Relaxed structures: Mg3Zn2O5

In Mg3Zn2O5 at 20 GPa, every O atom was replaced by S or Se. Each began in the structure of Mg3Zn2O5, and the atoms and the lattice relaxed at 20 GPa within its symmetry.

Mg3Zn2O5 (I4/mmm), at 20 GPa, relaxed in vdW-DF-cx (SIESTA):
{"group": "I4/mmm", "cell": {"a": 2.917, "c": 20.626}, "sites": [["Mg", "2a", 0, 0, 0], ["Mg", "4e", 0, 0, 0.3999], ["O", "2b", 0, 0, 0.5], ["O", "4e", 0, 0, 0.0989], ["O", "4e", 0, 0, 0.3008], ["Zn", "4e", 0, 0, 0.2001]]}

Mg3Zn2S5 (I4/mmm), at 20 GPa, relaxed in PBE (VASP):
{"group": "I4/mmm", "cell": {"a": 3.454, "c": 24.416}, "sites": [["Mg", "2a", 0, 0, 0], ["Mg", "4e", 0, 0, 0.3991], ["S", "2b", 0, 0, 0.5], ["S", "4e", 0, 0, 0.1011], ["S", "4e", 0, 0, 0.2985], ["Zn", "4e", 0, 0, 0.2002]]}

Mg3Zn2S5 (I4/mmm), at 20 GPa, relaxed in vdW-DF-cx (SIESTA):
{"group": "I4/mmm", "cell": {"a": 3.449, "c": 24.381}, "sites": [["Mg", "2a", 0, 0, 0], ["Mg", "4e", 0, 0, 0.3988], ["S", "2b", 0, 0, 0.5], ["S", "4e", 0, 0, 0.1016], ["S", "4e", 0, 0, 0.298], ["Zn", "4e", 0, 0, 0.2002]]}

Mg3Zn2Se5 (I4/mmm), at 20 GPa, relaxed in PBE (VASP):
{"group": "I4/mmm", "cell": {"a": 3.606, "c": 25.509}, "sites": [["Mg", "2a", 0, 0, 0], ["Mg", "4e", 0, 0, 0.3992], ["Se", "2b", 0, 0, 0.5], ["Se", "4e", 0, 0, 0.1012], ["Se", "4e", 0, 0, 0.2984], ["Zn", "4e", 0, 0, 0.2002]]}

Mg3Zn2Se5 (I4/mmm), at 20 GPa, relaxed in vdW-DF-cx (SIESTA):
{"group": "I4/mmm", "cell": {"a": 3.598, "c": 25.461}, "sites": [["Mg", "2a", 0, 0, 0], ["Mg", "4e", 0, 0, 0.3988], ["Se", "2b", 0, 0, 0.5], ["Se", "4e", 0, 0, 0.1015], ["Se", "4e", 0, 0, 0.298], ["Zn", "4e", 0, 0, 0.2003]]}
